Relaxed structures: CrNiTe2

Films of CrNiTe2 with (010) faces were cut to different thicknesses. Each has the bulk's composition, and bare surfaces. Indices refer to the conventional cell of the ordered crystal (Imm2). On the hexagonal axes of the simpler crystal in which Cr and Ni aren't told apart, (010) is of the type {0001}. The in-plane lattice was held at the bulk's, and all atoms relaxed.

The (010) surface of CrNiTe2 (Imm2), 5.7 Å film, spin-polarized, relaxed in PBE (VASP):
8
Lattice="4.0109 0 0 0 7.1226 0 0 0 18.5138" pbc="T T F"
Te 0 4.563 6.506
Cr 0 7.048 7.693
Ni 2.005 3.728 7.985
Te 0 2.409 9.257
Te 2.005 6.088 9.257
Ni 2.005 3.728 10.529
Cr 0 7.048 10.82
Te 0 4.563 12.008

The (010) surface of CrNiTe2 (Imm2), 11.4 Å film, spin-polarized, relaxed in PBE (VASP):
16
Lattice="4.0109 0 0 0 7.1226 0 0 0 24.2171" pbc="T T F"
Te 0 4.628 6.541
Cr 0 7.037 7.736
Ni 2.005 3.823 8.086
Te 0 2.391 9.013
Te 2.005 6.128 9.243
Ni 2.005 3.136 10.643
Cr 0 0.183 10.826
Te 0 4.727 11.879
Te 2.005 1.165 12.338
Cr 2.005 3.744 13.391
Ni 0 6.697 13.574
Te 0 2.567 14.974
Te 2.005 5.953 15.204
Ni 0 0.261 16.132
Cr 2.005 3.476 16.481
Te 2.005 1.066 17.676

The (010) surface of CrNiTe2 (Imm2), 17.1 Å film, spin-polarized, relaxed in PBE (VASP):
24
Lattice="4.0109 0 0 0 7.1226 0 0 0 29.9205" pbc="T T F"
Te 0 4.595 6.528
Cr 0 6.985 7.759
Ni 2.005 3.791 8.062
Te 0 2.395 9.044
Te 2.005 6.063 9.283
Ni 2.005 3.256 10.645
Cr 0 0.152 10.797
Te 0 4.759 11.981
Te 2.005 1.213 12.258
Cr 2.005 3.669 13.434
Ni 0 6.984 13.589
Te 0 2.469 14.96
Te 2.005 5.96 14.96
Ni 0 6.984 16.331
Cr 2.005 3.669 16.486
Te 2.005 1.213 17.663
Te 0 4.759 17.94
Cr 0 0.152 19.124
Ni 2.005 3.256 19.276
Te 2.005 6.063 20.638
Te 0 2.395 20.877
Ni 2.005 3.791 21.859
Cr 0 6.985 22.161
Te 0 4.595 23.393
